Relaxed structures: BeZn2SeTeS

In BeZn2SeTeS, every Be atom was replaced by Mg or Cd. Each began in the structure of BeZn2SeTeS, and the atoms and the lattice relaxed within its symmetry.

BeZn2SeTeS (Cm), relaxed in PBEsol (our DFT code):
{"group": "Cm", "cell": {"a": 20.312, "b": 3.914, "c": 6.754, "beta": 109.33}, "sites": [["Be", "2a", 0.4146, 0.5, 0.2229], ["Be", "2a", 0.4159, 0, 0.7804], ["S", "2a", 0.1251, 0.5, 0.6186], ["S", "2a", 0.4488, 0, 0.119], ["Se", "2a", 0.2996, 0, 0.6443], ["Se", "2a", 0.2999, 0.5, 0.1213], ["Te", "2a", 0.1281, 0, 0.132], ["Te", "2a", 0.4514, 0.5, 0.6174], ["Zn", "2a", 0.071, 0.5, 0.2559], ["Zn", "2a", 0.0863, 0, 0.7312], ["Zn", "2a", 0.246, 0.5, 0.739], ["Zn", "2a", 0.2633, 0, 0.2679]]}

BeZn2SeTeS (Cm), relaxed in OFR2 (VASP):
{"group": "Cm", "cell": {"a": 20.333, "b": 3.919, "c": 6.759, "beta": 109.31}, "sites": [["Be", "2a", 0.0841, 0.5, 0.2204], ["Be", "2a", 0.0856, 0, 0.7766], ["S", "2a", 0.051, 0.5, 0.8808], ["S", "2a", 0.3748, 0, 0.3807], ["Se", "2a", 0.2005, 0, 0.8792], ["Se", "2a", 0.2007, 0.5, 0.3566], ["Te", "2a", 0.048, 0, 0.3824], ["Te", "2a", 0.372, 0.5, 0.8673], ["Zn", "2a", 0.237, 0.5, 0.733], ["Zn", "2a", 0.2539, 0, 0.2616], ["Zn", "2a", 0.4135, 0.5, 0.2673], ["Zn", "2a", 0.4289, 0, 0.744]]}

MgZn2SeTeS (Cm), relaxed in OFR2 (VASP):
{"group": "Cm", "cell": {"a": 21.223, "b": 4.087, "c": 7.066, "beta": 109.17}, "sites": [["Mg", "2a", 0.4142, 0, 0.7783], ["Mg", "2a", 0.4155, 0.5, 0.2213], ["S", "2a", 0.1252, 0.5, 0.6218], ["S", "2a", 0.4623, 0, 0.1376], ["Se", "2a", 0.2866, 0, 0.6274], ["Se", "2a", 0.2882, 0.5, 0.1107], ["Te", "2a", 0.1264, 0, 0.1294], ["Te", "2a", 0.4626, 0.5, 0.6235], ["Zn", "2a", 0.0799, 0.5, 0.2677], ["Zn", "2a", 0.0917, 0, 0.7382], ["Zn", "2a", 0.2416, 0.5, 0.7362], ["Zn", "2a", 0.256, 0, 0.2579]]}

MgZn2SeTeS (Cm), relaxed in r2SCAN (our DFT code):
{"group": "Cm", "cell": {"a": 21.372, "b": 4.118, "c": 7.12, "beta": 109.17}, "sites": [["Mg", "2a", 0.0842, 0, 0.778], ["Mg", "2a", 0.0859, 0.5, 0.2224], ["S", "2a", 0.0379, 0.5, 0.8635], ["S", "2a", 0.3746, 0, 0.3781], ["Se", "2a", 0.2115, 0, 0.8885], ["Se", "2a", 0.2136, 0.5, 0.3728], ["Te", "2a", 0.0374, 0, 0.3763], ["Te", "2a", 0.3739, 0.5, 0.8709], ["Zn", "2a", 0.2443, 0.5, 0.7425], ["Zn", "2a", 0.2582, 0, 0.2629], ["Zn", "2a", 0.4083, 0.5, 0.2623], ["Zn", "2a", 0.4203, 0, 0.7319]]}

MgZn2SeTeS (Cm), relaxed in HSE06 (our DFT code):
{"group": "Cm", "cell": {"a": 21.468, "b": 4.13, "c": 7.155, "beta": 109.28}, "sites": [["Mg", "2a", 0.0842, 0, 0.7777], ["Mg", "2a", 0.0856, 0.5, 0.2222], ["S", "2a", 0.0385, 0.5, 0.8641], ["S", "2a", 0.3746, 0, 0.3782], ["Se", "2a", 0.2112, 0, 0.888], ["Se", "2a", 0.2131, 0.5, 0.3724], ["Te", "2a", 0.0378, 0, 0.3767], ["Te", "2a", 0.3739, 0.5, 0.871], ["Zn", "2a", 0.244, 0.5, 0.7422], ["Zn", "2a", 0.2579, 0, 0.2627], ["Zn", "2a", 0.4087, 0.5, 0.2624], ["Zn", "2a", 0.4205, 0, 0.7324]]}

CdZn2SeTeS (Cm), relaxed in PBEsol (our DFT code):
{"group": "Cm", "cell": {"a": 21.499, "b": 4.12, "c": 7.121, "beta": 109.17}, "sites": [["Cd", "2a", 0.4128, 0.5, 0.2226], ["Cd", "2a", 0.4138, 0, 0.7744], ["S", "2a", 0.1262, 0.5, 0.6221], ["S", "2a", 0.466, 0, 0.1426], ["Se", "2a", 0.2844, 0.5, 0.1084], ["Se", "2a", 0.2845, 0, 0.6244], ["Te", "2a", 0.1257, 0, 0.1286], ["Te", "2a", 0.4665, 0.5, 0.6269], ["Zn", "2a", 0.0809, 0.5, 0.2697], ["Zn", "2a", 0.094, 0, 0.7387], ["Zn", "2a", 0.2414, 0.5, 0.7353], ["Zn", "2a", 0.2537, 0, 0.2562]]}

CdZn2SeTeS (Cm), relaxed in r2SCAN (our DFT code):
{"group": "Cm", "cell": {"a": 21.666, "b": 4.153, "c": 7.171, "beta": 109.1}, "sites": [["Cd", "2a", 0.0866, 0.5, 0.2266], ["Cd", "2a", 0.0868, 0, 0.7772], ["S", "2a", 0.0336, 0.5, 0.858], ["S", "2a", 0.3737, 0, 0.3775], ["Se", "2a", 0.2153, 0, 0.8911], ["Se", "2a", 0.216, 0.5, 0.3761], ["Te", "2a", 0.0334, 0, 0.3728], ["Te", "2a", 0.3742, 0.5, 0.8711], ["Zn", "2a", 0.2465, 0.5, 0.7443], ["Zn", "2a", 0.2588, 0, 0.2642], ["Zn", "2a", 0.4062, 0.5, 0.2609], ["Zn", "2a", 0.4189, 0, 0.7302]]}

CdZn2SeTeS (Cm), relaxed in HSE06 (our DFT code):
{"group": "Cm", "cell": {"a": 21.759, "b": 4.168, "c": 7.216, "beta": 109.26}, "sites": [["Cd", "2a", 0.0862, 0.5, 0.2273], ["Cd", "2a", 0.0866, 0, 0.7757], ["S", "2a", 0.0347, 0.5, 0.8597], ["S", "2a", 0.3737, 0, 0.3778], ["Se", "2a", 0.2149, 0, 0.8903], ["Se", "2a", 0.2154, 0.5, 0.3756], ["Te", "2a", 0.0337, 0, 0.3729], ["Te", "2a", 0.3744, 0.5, 0.8712], ["Zn", "2a", 0.2464, 0.5, 0.7439], ["Zn", "2a", 0.2584, 0, 0.2638], ["Zn", "2a", 0.4062, 0.5, 0.2606], ["Zn", "2a", 0.4195, 0, 0.7312]]}
